Relaxed structures: NiCl2

In a sheet of NiCl2, every Cl atom was replaced by F, Br or I. Each began in the structure of NiCl2, and the atoms and the in-plane lattice relaxed within its symmetry.

A sheet of NiCl2, spin-polarized, relaxed in PBE (GPAW):
3
Lattice="3.4888 0 0 -1.7444 3.0214 0 0 0 15.6211" pbc="T T F"
Cl 1.744 1.007 6.501
Ni 0 0 7.811
Cl 0 2.014 9.12

A sheet of NiF2, spin-polarized, relaxed in PBE (GPAW):
3
Lattice="3.0968 0 0 -1.5484 2.6819 0 0 0 15.1026" pbc="T T F"
F 1.548 0.894 6.566
Ni 0 0 7.551
F 0 1.788 8.537

A sheet of NiBr2, spin-polarized, relaxed in PBE (GPAW):
3
Lattice="3.6887 0 0 -1.8444 3.1946 0 0 0 15.7983" pbc="T T F"
Br 1.844 1.065 6.493
Ni 0 0 7.899
Br 0 2.13 9.306

A sheet of NiI2, spin-polarized, relaxed in PBE (GPAW):
3
Lattice="3.9687 0 0 -1.9844 3.437 0 0 0 16.0633" pbc="T T F"
I 1.984 1.146 6.517
Ni 0 0 8.032
I 0 2.291 9.547

A sheet of NiBr2, held on the lattice of NiCl2, spin-polarized, relaxed in PBE (GPAW):
3
Lattice="3.4889 0 0 -1.7445 3.0215 0 0 0 15.6211" pbc="T T F"
Br 1.744 1.007 6.323
Ni 0 0 7.811
Br 0 2.014 9.298
